Relaxed structures: Ba3Er2O5Cl2

One point defect at a time was put into Ba3Er2O5Cl2: Ba vacancy (12-fold site); Er vacancy. The perfect cell has 24 atoms. Its lattice was held, and the atoms relaxed.

Ba3Er2O5Cl2 (I4/mmm), spin-polarized, relaxed in PBEsol (our DFT code):
{"group": "I4/mmm", "cell": {"a": 4.352, "c": 24.664}, "sites": [["Ba", "2a", 0, 0, 0], ["Ba", "4e", 0, 0, 0.1621], ["Cl", "4e", 0, 0, 0.2947], ["Er", "4e", 0, 0, 0.4146], ["O", "2b", 0, 0, 0.5], ["O", "8g", 0, 0.5, 0.0967]]}

Ba3Er2O5Cl2 (I4/mmm), spin-polarized, relaxed in r2SCAN (VASP):
{"group": "I4/mmm", "cell": {"a": 4.393, "c": 24.775}, "sites": [["Ba", "2a", 0, 0, 0], ["Ba", "4e", 0, 0, 0.1617], ["Cl", "4e", 0, 0, 0.2947], ["Er", "4e", 0, 0, 0.4147], ["O", "2b", 0, 0, 0.5], ["O", "8g", 0, 0.5, 0.096]]}

A neutral Ba vacancy (12-fold site) in Ba3Er2O5Cl2 (I4/mmm), 24-atom cell, spin-polarized, relaxed in PBEsol (our DFT code):
{"group": "Cmmm", "cell": {"a": 6.155, "b": 24.664, "c": 6.155}, "sites": [["Ba", "2c", 0, 0.5, 0.5], ["Ba", "4i", 0, 0.1602, 0], ["Ba", "4j", 0, 0.3344, 0.5], ["Cl", "4i", 0, 0.2948, 0], ["Cl", "4j", 0, 0.2045, 0.5], ["Er", "4i", 0, 0.4166, 0], ["Er", "4j", 0, 0.0833, 0.5], ["O", "2b", 0, 0.5, 0], ["O", "2d", 0, 0, 0.5], ["O", "16r", 0.242, 0.4007, 0.2577]]}

A neutral Ba vacancy (12-fold site) in Ba3Er2O5Cl2 (I4/mmm), 24-atom cell, spin-polarized, relaxed in r2SCAN (VASP):
{"group": "Cmmm", "cell": {"a": 6.213, "b": 24.775, "c": 6.213}, "sites": [["Ba", "2c", 0, 0.5, 0.5], ["Ba", "4i", 0, 0.1618, 0], ["Ba", "4j", 0, 0.3341, 0.5], ["Cl", "4i", 0, 0.2936, 0], ["Cl", "4j", 0, 0.205, 0.5], ["Er", "4i", 0, 0.4168, 0], ["Er", "4j", 0, 0.0832, 0.5], ["O", "2b", 0, 0.5, 0], ["O", "2d", 0, 0, 0.5], ["O", "16r", 0.2416, 0.3998, 0.2587]]}
